Relaxed structures: Hf4FeGa

Films of Hf4FeGa were cut with (110) or (101) faces. Each has the bulk's composition, and bare surfaces. The in-plane lattice was held at the bulk's, and all atoms relaxed.

The (110) surface of Hf4FeGa (P4/mcc), 9.0 Å film, relaxed in r2SCAN:
24
Lattice="5.5509 0 0 0 9.0935 0 0 0 21.7584" pbc="T T F"
Hf 0 3.637 6.761
Hf 2.775 5.456 6.761
Hf 2.775 2.481 8.038
Hf 0 6.612 8.038
Ga 1.388 0 8.374
Ga 4.163 0 8.374
Fe 1.388 4.547 8.49
Fe 4.163 4.547 8.49
Hf 0 2.326 9.441
Hf 2.775 6.768 9.441
Hf 2.775 0.726 10.899
Hf 2.775 3.82 10.859
Hf 0 5.273 10.859
Hf 0 8.367 10.899
Hf 0 2.221 12.317
Hf 2.775 6.873 12.317
Fe 1.388 0 13.269
Fe 4.163 0 13.269
Ga 1.388 4.547 13.384
Ga 4.163 4.547 13.384
Hf 2.775 2.066 13.72
Hf 0 7.028 13.72
Hf 0 0.909 14.997
Hf 2.775 8.184 14.997

The (110) surface of Hf4FeGa (P4/mcc), 9.0 Å film, relaxed in PBEsol:
24
Lattice="5.4104 0 0 0 9.0596 0 0 0 21.7584" pbc="T T F"
Hf 0 3.594 6.771
Hf 2.705 5.466 6.771
Hf 2.705 2.465 8.049
Hf 0 6.594 8.049
Ga 1.353 0 8.394
Ga 4.058 0 8.394
Fe 1.353 4.53 8.494
Fe 4.058 4.53 8.494
Hf 0 2.329 9.466
Hf 2.705 6.731 9.466
Hf 2.705 0.754 10.896
Hf 2.705 3.776 10.862
Hf 0 5.283 10.862
Hf 0 8.306 10.896
Hf 0 2.201 12.293
Hf 2.705 6.859 12.293
Fe 1.353 0 13.264
Fe 4.058 0 13.264
Ga 1.353 4.53 13.364
Ga 4.058 4.53 13.364
Hf 2.705 2.064 13.71
Hf 0 6.995 13.71
Hf 0 0.936 14.987
Hf 2.705 8.124 14.987

The (101) surface of Hf4FeGa (P4/mcc), 8.3 Å film, relaxed in r2SCAN:
24
Lattice="6.4301 0 0 0 8.4947 0 0 0 20.0224" pbc="T T F"
Hf 4.211 0.522 6.603
Ga 3.272 3.227 6.749
Hf 0.93 5.196 6.764
Fe 6.319 7.686 7.009
Hf 0.943 1.5 7.202
Hf 4.384 5.933 7.435
Hf 2.057 7.451 8.586
Hf 5.498 3.345 8.714
Ga 3.218 1.579 8.918
Fe 0 5.763 8.931
Hf 2.1 4.15 9.303
Hf 5.449 8.292 9.264
Hf 4.33 5.704 10.719
Hf 0.981 1.562 10.759
Fe 0 4.091 11.092
Ga 3.212 8.275 11.104
Hf 0.932 6.509 11.308
Hf 4.373 2.402 11.437
Hf 2.046 3.92 12.588
Hf 5.487 8.353 12.82
Fe 0.112 2.168 13.014
Hf 5.5 4.657 13.259
Ga 3.158 6.627 13.273
Hf 2.219 0.837 13.42

The (101) surface of Hf4FeGa (P4/mcc), 8.3 Å film, relaxed in PBEsol:
24
Lattice="6.4061 0 0 0 8.3851 0 0 0 20.0224" pbc="T T F"
Hf 4.166 0.45 6.656
Ga 3.254 3.161 6.788
Hf 0.91 5.082 6.816
Fe 6.302 7.533 7.023
Hf 0.917 1.442 7.237
Hf 4.332 5.803 7.508
Hf 2.056 7.329 8.603
Hf 5.49 3.237 8.723
Ga 3.193 1.535 8.945
Fe 6.389 5.678 8.971
Hf 2.131 4.106 9.305
Hf 5.442 8.188 9.278
Hf 0.964 1.539 10.744
Hf 4.275 5.621 10.718
Fe 0.017 4.048 11.052
Ga 3.213 8.191 11.078
Hf 0.917 6.489 11.299
Hf 4.35 2.398 11.419
Hf 2.074 3.924 12.515
Hf 5.489 8.285 12.785
Fe 0.104 2.194 12.999
Hf 5.496 4.644 13.206
Ga 3.152 6.565 13.235
Hf 2.24 0.891 13.367
